Relaxed structures: Pt3NiGeSi3

In Pt3NiGeSi3, one Si atom in 12 (next to 2 Ge, 1 Ni and 5 Pt) was replaced by Ga or In. All runs used one cell of 32 atoms, in which the atoms and the lattice relaxed.

Pt3NiGeSi3 (Pm), relaxed in PBEsol:
{"group": "Pm", "cell": {"a": 5.494, "b": 3.562, "c": 5.91, "beta": 90.07}, "sites": [["Ge", "1a", 0.668, 0, 0.9001], ["Ni", "1b", 0.4916, 0.5, 0.6881], ["Pt", "1a", 0.0028, 0, 0.1979], ["Pt", "1a", 0.5016, 0, 0.3219], ["Pt", "1b", 0.0062, 0.5, 0.8003], ["Si", "1a", 0.1888, 0, 0.5904], ["Si", "1b", 0.3293, 0.5, 0.0769], ["Si", "1b", 0.8117, 0.5, 0.4244]]}

Ga substituting for Si (next to 2 Ge, 1 Ni and 5 Pt) in Pt3NiGeSi3 (Pm), 1 in 12, relaxed in PBEsol:
32
Lattice="-5.4887 0 5.9277 5.4935 0 5.9326 -5.4911 7.1266 -0.0024" pbc="T T T"
Ni -2.787 5.324 1.828
Ni -2.767 1.782 1.903
Si -4.455 3.55 2.424
Si -4.452 7.122 2.443
Si -1.019 1.782 3.439
Si -6.509 5.348 3.394
Si -1.018 5.342 3.397
Pt -2.745 3.567 4.027
Pt -8.236 7.123 4.025
Pt -2.7 7.057 3.983
Pt 0 3.597 4.75
Pt -5.491 7.093 4.747
Pt -5.465 3.559 4.763
Ga 1.797 1.782 5.447
Si -3.693 1.782 5.47
Si -9.176 5.335 5.47
Si -3.685 5.355 5.472
Ge 3.671 0.018 6.511
Ge -7.312 3.545 6.507
Ge -1.822 3.57 6.519
Ge -7.313 7.12 6.516
Pt -5.445 1.782 7.129
Pt -5.453 5.342 7.111
Pt 0.039 5.347 7.114
Pt -0.014 1.782 7.161
Ni -2.793 1.782 7.775
Ni -2.784 5.366 7.759
Si 1.039 0.013 8.356
Si -4.45 3.568 8.373
Si -1.058 1.782 9.367
Pt -2.697 3.633 9.913
Pt 0.028 0.004 10.696

In substituting for Si (next to 2 Ge, 1 Ni and 5 Pt) in Pt3NiGeSi3 (Pm), 1 in 12, relaxed in PBEsol:
32
Lattice="-5.5327 0 5.9577 5.5231 0 5.9491 -5.5279 7.1512 0.0043" pbc="T T T"
Ni -2.808 5.321 1.819
Ni -2.747 1.788 1.955
Si -4.491 3.548 2.442
Si -4.479 7.13 2.46
Si -6.545 5.362 3.383
Si -1.017 5.365 3.378
Si -1.019 1.788 3.474
Pt -2.785 0.001 4.048
Pt -2.785 3.575 4.048
Pt -2.699 6.999 3.959
Pt -0.049 3.658 4.75
Pt -5.502 3.572 4.795
Pt -5.577 7.069 4.754
Si -3.736 1.788 5.485
In 1.795 1.788 5.459
Si -9.243 5.353 5.501
Si -3.715 5.374 5.496
Ge -1.857 3.595 6.543
Ge -7.385 7.131 6.548
Ge 3.736 0.008 6.552
Ge -7.32 3.567 6.56
Pt -5.484 5.371 7.14
Pt 0.043 5.356 7.136
Pt -5.458 1.788 7.184
Pt -0.11 1.788 7.264
Ni -2.824 1.788 7.808
Ni -2.813 5.406 7.773
Si 1.032 0.028 8.391
Si -4.484 3.597 8.413
Si -1.116 1.788 9.451
Pt -2.704 3.727 9.913
Pt 0.021 0.004 10.744
